Computed properties of InAl2B5N8 (P3m1)

This crystal was modelled from GaAl2B5N8 (P3m1; itself made from BN by substitution) by replacing Ga by In.

How was it computed?
Structure relaxed by r2SCAN+D3(BJ) in our DFT code. Relaxed separately: the hybrid HSE06+D3(BJ) (our DFT code).

Computing times, on virtual CPUs of a shared AMD EPYC server
Method | k-points | One run
r2SCAN+D3(BJ) (our DFT code) | 13×13×1 | 49 s on 1 CPU
r2SCAN+D3(BJ) (VASP) | 13×13×1 | not given
r2SCAN+D3(BJ)-ATM (our DFT code) | 13×13×1 | 27 s on 1 CPU
HSE06+D3(BJ) (our DFT code) | 12×12×1 | 1.9 min on 2 CPUs
One run is the wall time to compute the 16-atom cell from scratch, at fixed geometry with those k-points, plus any analysis of its bands, orbitals and charges, which differs between methods.

A machine-learned potential finds that this structure, once disturbed, distorts and gains at least 505 meV per atom. HSE06+D3(BJ) (our DFT code): In tests on layered crystals, this functional made a layer's own lattice about 1% too small, and put the layers about 3% too close. HSE06+D3(BJ) tends to make a metal's bands too wide and its moments too large, so a GGA is often nearer to measurement. The density of states is a broadened average over interpolated bands, and can be 20% or more from the value at the Fermi level itself.

Where are the atoms?
data_InAl2B5N8
_symmetry_space_group_name_H-M 'P3m1'
_symmetry_Int_Tables_number 156
_cell_length_a 2.685
_cell_length_b 2.685
_cell_length_c 28.099
_cell_angle_alpha 90
_cell_angle_beta 90
_cell_angle_gamma 120
loop_
_atom_site_label
_atom_site_fract_x
_atom_site_fract_y
_atom_site_fract_z
B1 0 0 0.0804
B2 0 0 0.3118
B3 0 0 0.6715
B4 0 0 0.553
B5 0 0 0.79
N1 0.6667 0.3333 0.0826
N2 0.3333 0.6667 0.2116
N3 0.6667 0.3333 0.3136
N4 0.3333 0.6667 0.4448
N5 0.6667 0.3333 0.5537
N6 0.3333 0.6667 0.672
N7 0.6667 0.3333 0.7904
N8 0.3333 0.6667 0.9824
Al1 0 0 0.1912
Al2 0 0 0.4245
In1 0 0 0.9263

What does the calculation predict?
Property | r2SCAN+D3(BJ) | HSE06+D3(BJ)
Formation energy (eV/atom) | −0.312 | −0.193
Volume per atom (Å³) | 10.97 | 10.66
Density of states within 0.4 eV of E_F (states/eV per atom) | 0.19 | 0.15

It has no band gap in r2SCAN+D3(BJ), and the states at the Fermi level are mainly N p. It has none in HSE06+D3(BJ) either. In VASP, r2SCAN+D3(BJ) gives a formation energy of −0.354 eV/atom. VdW-DF2 in the program VASP disagrees on the volume per atom, giving 12.18 Å³.